Relaxed structures: RuFeIr6

In RuFeIr6, one Fe atom in 4 was replaced by Co, Ni or Os. All runs used one cell of 32 atoms, in which the atoms and the lattice relaxed.

RuFeIr6 (P4/mmm), spin-polarized, relaxed in r2SCAN:
{"group": "P4/mmm", "cell": {"a": 3.82, "c": 7.64}, "sites": [["Fe", "1a", 0, 0, 0], ["Ir", "1c", 0.5, 0.5, 0], ["Ir", "1d", 0.5, 0.5, 0.5], ["Ir", "4i", 0, 0.5, 0.2512], ["Ru", "1b", 0, 0, 0.5]]}

Co substituting for Fe in RuFeIr6 (P4/mmm), 1 in 4, spin-polarized, relaxed in r2SCAN:
{"group": "Cmmm", "cell": {"a": 7.64, "b": 15.251, "c": 7.638}, "sites": [["Co", "2a", 0, 0, 0], ["Fe", "2b", 0, 0.5, 0], ["Fe", "2c", 0, 0.5, 0.5], ["Fe", "2d", 0, 0, 0.5], ["Ir", "8m", 0.25, 0.25, 0.2499], ["Ir", "8n", 0, 0.125, 0.2499], ["Ir", "8n", 0, 0.3745, 0.25], ["Ir", "8o", 0.2496, 0, 0.2502], ["Ir", "8p", 0.25, 0.3751, 0], ["Ir", "8q", 0.2497, 0.3743, 0.5], ["Ru", "4i", 0, 0.2504, 0], ["Ru", "4j", 0, 0.2492, 0.5]]}

Co substituting for Fe in RuFeIr6 (P4/mmm), 1 in 4, spin-polarized, relaxed in PBEsol (doubtful):
{"group": "Cmmm", "cell": {"a": 7.578, "b": 15.152, "c": 7.58}, "sites": [["Co", "2a", 0, 0, 0], ["Fe", "2b", 0, 0.5, 0], ["Fe", "2c", 0, 0.5, 0.5], ["Fe", "2d", 0, 0, 0.5], ["Ir", "8m", 0.25, 0.25, 0.25], ["Ir", "8n", 0, 0.1243, 0.2503], ["Ir", "8n", 0, 0.3756, 0.2505], ["Ir", "8o", 0.2494, 0, 0.2499], ["Ir", "8p", 0.2496, 0.3758, 0], ["Ir", "8q", 0.2495, 0.3755, 0.5], ["Ru", "4i", 0, 0.2504, 0], ["Ru", "4j", 0, 0.2493, 0.5]]}

Ni substituting for Fe in RuFeIr6 (P4/mmm), 1 in 4, spin-polarized, relaxed in r2SCAN (doubtful):
{"group": "Cmmm", "cell": {"a": 7.629, "b": 15.275, "c": 7.629}, "sites": [["Fe", "2b", 0, 0.5, 0], ["Fe", "2c", 0, 0.5, 0.5], ["Fe", "2d", 0, 0, 0.5], ["Ir", "8m", 0.25, 0.25, 0.2501], ["Ir", "8n", 0, 0.1254, 0.2504], ["Ir", "8n", 0, 0.3744, 0.2505], ["Ir", "8o", 0.2491, 0, 0.2494], ["Ir", "8p", 0.2494, 0.3746, 0], ["Ir", "8q", 0.2493, 0.3743, 0.5], ["Ni", "2a", 0, 0, 0], ["Ru", "4i", 0, 0.2512, 0], ["Ru", "4j", 0, 0.2482, 0.5]]}

Ni substituting for Fe in RuFeIr6 (P4/mmm), 1 in 4, spin-polarized, relaxed in PBEsol:
{"group": "Cmmm", "cell": {"a": 7.577, "b": 15.157, "c": 7.579}, "sites": [["Fe", "2b", 0, 0.5, 0], ["Fe", "2c", 0, 0.5, 0.5], ["Fe", "2d", 0, 0, 0.5], ["Ir", "8m", 0.25, 0.25, 0.2499], ["Ir", "8n", 0, 0.1245, 0.2509], ["Ir", "8n", 0, 0.3755, 0.2505], ["Ir", "8o", 0.249, 0.5, 0.2513], ["Ir", "8p", 0.249, 0.3755, 0], ["Ir", "8q", 0.2494, 0.3755, 0.5], ["Ni", "2a", 0, 0, 0], ["Ru", "4i", 0, 0.2506, 0], ["Ru", "4j", 0, 0.2487, 0.5]]}

Os substituting for Fe in RuFeIr6 (P4/mmm), 1 in 4, spin-polarized, relaxed in r2SCAN:
{"group": "Cmmm", "cell": {"a": 7.65, "b": 15.284, "c": 7.647}, "sites": [["Fe", "2b", 0, 0.5, 0], ["Fe", "2c", 0, 0.5, 0.5], ["Fe", "2d", 0, 0, 0.5], ["Ir", "8m", 0.25, 0.25, 0.2501], ["Ir", "8n", 0, 0.1253, 0.25], ["Ir", "8n", 0, 0.3749, 0.2501], ["Ir", "8o", 0.2477, 0, 0.2488], ["Ir", "8p", 0.2495, 0.3753, 0], ["Ir", "8q", 0.2493, 0.3743, 0.5], ["Os", "2a", 0, 0, 0], ["Ru", "4i", 0, 0.2507, 0], ["Ru", "4j", 0, 0.2505, 0.5]]}

Os substituting for Fe in RuFeIr6 (P4/mmm), 1 in 4, spin-polarized, relaxed in PBEsol:
{"group": "Cmmm", "cell": {"a": 7.601, "b": 15.185, "c": 7.6}, "sites": [["Fe", "2b", 0, 0.5, 0], ["Fe", "2c", 0, 0.5, 0.5], ["Fe", "2d", 0, 0, 0.5], ["Ir", "8m", 0.25, 0.25, 0.2501], ["Ir", "8n", 0, 0.1248, 0.2507], ["Ir", "8n", 0, 0.3759, 0.2501], ["Ir", "8o", 0.2492, 0, 0.2497], ["Ir", "8p", 0.2488, 0.3756, 0], ["Ir", "8q", 0.2497, 0.3755, 0.5], ["Os", "2a", 0, 0, 0], ["Ru", "4i", 0, 0.2499, 0], ["Ru", "4j", 0, 0.2511, 0.5]]}
